Relaxed structures: ZrTiS2Se2

In ZrTiS2Se2, one Se atom in 8 was replaced by As or Bi. All runs used one cell of 24 atoms, in which the atoms and the lattice relaxed.

As substituting for Se in ZrTiS2Se2 (P-3m1), 1 in 8, relaxed in PBE+D3(BJ) (VASP):
{"group": "P3m1", "cell": {"a": 7.048, "c": 11.509}, "sites": [["As", "1a", 0, 0, 0.3452], ["S", "1a", 0, 0, 0.882], ["S", "1c", "2/3", "1/3", 0.1186], ["S", "3d", 0.0022, 0.5011, 0.8834], ["S", "3d", 0.1647, 0.3295, 0.1205], ["Se", "1c", "2/3", "1/3", 0.6473], ["Se", "3d", 0.0006, 0.5003, 0.3507], ["Se", "3d", 0.167, 0.334, 0.6474], ["Ti", "1b", "1/3", "2/3", 0.0045], ["Ti", "3d", 0.3339, 0.167, 0.0001], ["Zr", "1b", "1/3", "2/3", 0.499], ["Zr", "3d", 0.3321, 0.1661, 0.4992]]}

Bi substituting for Se in ZrTiS2Se2 (P-3m1), 1 in 8, relaxed in PBE+D3(BJ) (VASP):
{"group": "P3m1", "cell": {"a": 7.014, "c": 11.809}, "sites": [["Bi", "1a", 0, 0, 0.3162], ["S", "1a", 0, 0, 0.8809], ["S", "1c", "2/3", "1/3", 0.1134], ["S", "3d", 0.0035, 0.5017, 0.8814], ["S", "3d", 0.1645, 0.3291, 0.1144], ["Se", "1c", "2/3", "1/3", 0.6545], ["Se", "3d", 0.1672, 0.3344, 0.6506], ["Se", "3d", 0.5006, 0.0012, 0.3579], ["Ti", "1b", "1/3", "2/3", 0.0032], ["Ti", "3d", 0.3366, 0.1683, 0.9945], ["Zr", "1b", "1/3", "2/3", 0.504], ["Zr", "3d", 0.3381, 0.1691, 0.5104]]}
